NbW4Mo5 (P4/mmm)

The starting structure is a calculated one from the Alexandria database (agm003647856).

Method
Our DFT code relaxed the cell in r2SCAN, with our DFT code's soft PAW datasets, plane waves to 500 eV, Gaussian smearing of 0.1 eV. That geometry also served for the hybrid HSE06 (our DFT code). A copy was also relaxed with PBEsol (our DFT code) and the machine-learned potential PET-MAD-S 1.6.

Computing times, on virtual CPUs of a shared Intel Xeon server
Method | k-points | One run
r2SCAN (our DFT code) | 9×9×2 | 59 s on 1 CPU
r2SCAN (VASP) | 9×9×2 | not given
PBEsol (our DFT code) | 9×9×2 | 48 s on 1 CPU
mTASK (VASP) | 9×9×2 | not given
r2SCAN+SOC (our DFT code) | 9×9×2 | 2 min on 2 CPUs
HSE06 (our DFT code) | 9×9×2 | 75 s on 4 CPUs
HSEsol (our DFT code) | 9×9×2 | 67 s on 4 CPUs
PET-MAD-S 1.6 | n/a | under 1 s on 1 CPU
One run is the wall time to compute the 10-atom cell from scratch, at fixed geometry with those k-points, plus any analysis of its bands, orbitals and charges, which differs between methods.

HSE06 tends to make a metal's bands too wide and its moments too large, so a GGA is often nearer to measurement. The density of states is a broadened average over interpolated bands, and can be 20% or more from the value at the Fermi level itself.

Properties
Property | r2SCAN | HSE06 | PBEsol | PET-MAD-S 1.6
Formation energy (eV/atom) | −0.043 | n/a | −0.046 | −0.025
Volume per atom (Å³) | 15.95 | n/a | 15.66 | 16.06
Bulk modulus (GPa) | n/a | n/a | 288 | 205
Density of states at E_F (states/eV per atom) | 0.54 | 0.47 | 0.58 | n/a
Shear modulus (GPa) | n/a | n/a | 137 | 94
Debye temperature from elasticity (K) | n/a | n/a | 417 | 348
Highest phonon at Γ (cm⁻¹) | n/a | n/a | 268 | 243

It has no band gap in r2SCAN, and the states at the Fermi level are mainly Mo d and W d. It has none in HSE06 or HSEsol either.

Stability
At 0 K, PBEsol finds no imaginary vibration at the zone centre.

Structure
The crystal is tetragonal (P4/mmm). Its primitive cell in fractional coordinates:
a, b, c = 3.168, 3.168, 15.888 Å; α, β, γ = 90°, 90°, 90°
Nb 0 0 0
Mo 0.5 0.5 0.5
Mo 0.5 0.5 0.1036
Mo 0.5 0.5 0.8964
Mo 0.5 0.5 0.3018
Mo 0.5 0.5 0.6982
W 0 0 0.2014
W 0 0 0.7986
W 0 0 0.4006
W 0 0 0.5994